Monoclinic Ag2CuAl from first principles

The starting structure is that of Cu (Fm-3m), with 1/2 of the Cu replaced by Ag and 1/4 of the Cu replaced by Al in one ordered arrangement.

How was it computed?
The geometry is from PBEsol (420 eV cutoff) under symmetry constraints. Values from the hybrid HSE06 follow a separate relaxation.

Computing times, on virtual CPUs of a shared AMD EPYC server
Method | k-points | One run
PBEsol | 9×14×9 | 65 s on 1 CPU
r2SCAN | 9×14×9 | 78 s on 1 CPU
HISS | 7×11×7 | 41 s on 4 CPUs
HSE06 | 7×11×7 | 40 s on 4 CPUs
One run is the wall time to compute the 4-atom cell from scratch, at fixed geometry with those k-points, plus any analysis of its bands, orbitals and charges, which differs between methods.

The plasma energy is the unscreened one, from the bands' slopes on the Fermi surface, which was sampled on a fine grid of its own, and not on the k-mesh. It is not the plasmon's energy, which is shifted by transitions between bands. Among metals that have been measured, Drude fits to optical data mostly come within 10% of such values for simple and noble metals. They are up to about 40% lower for transition metals and their compounds, and lower still for strongly correlated ones. The mean over directions is a root mean square. The resistivity is only the part that phonons cause in a perfect, ordered crystal, by the Boltzmann equation with harmonic phonons and no thermal expansion. In tests, half of 74 compounds measured 1.1 to 2 times r2SCAN's value, or 1.2 to 2.1 times PBEsol's, in part from their defects. A quarter measured more, carbides often several times as much, and a few about a third less than was computed. The mean over directions is the inverse of the mean conductivity, and is near a polycrystal's value. HSE06 tends to make a metal's bands too wide and its moments too large, so a GGA is often nearer to measurement.

Where are the atoms?
data_Ag2CuAl
_symmetry_space_group_name_H-M 'P2/m'
_symmetry_Int_Tables_number 10
_cell_length_a 4.652
_cell_length_b 2.873
_cell_length_c 4.72
_cell_angle_alpha 90
_cell_angle_beta 108.08
_cell_angle_gamma 90
loop_
_atom_site_label
_atom_site_fract_x
_atom_site_fract_y
_atom_site_fract_z
Al1 0.5 0 0.5
Cu1 0.5 0.5 0
Ag1 0 0 0
Ag2 0 0.5 0.5

What is known of its stability?
At 0 K, PBEsol finds no imaginary vibration in a supercell of 180 atoms.

What does the calculation predict?
Property | PBEsol | HSE06
Formation energy (eV/atom) | −0.044 | −0.031
Volume per atom (Å³) | 14.99 | 15.65
Resistivity from phonons at 300 K (mean over directions), in μΩ cm | 7.19 | n/a
Drude plasma energy (mean over directions), in eV | 7.67 | n/a

It has no band gap in PBEsol. It has none in HISS or HSE06 either.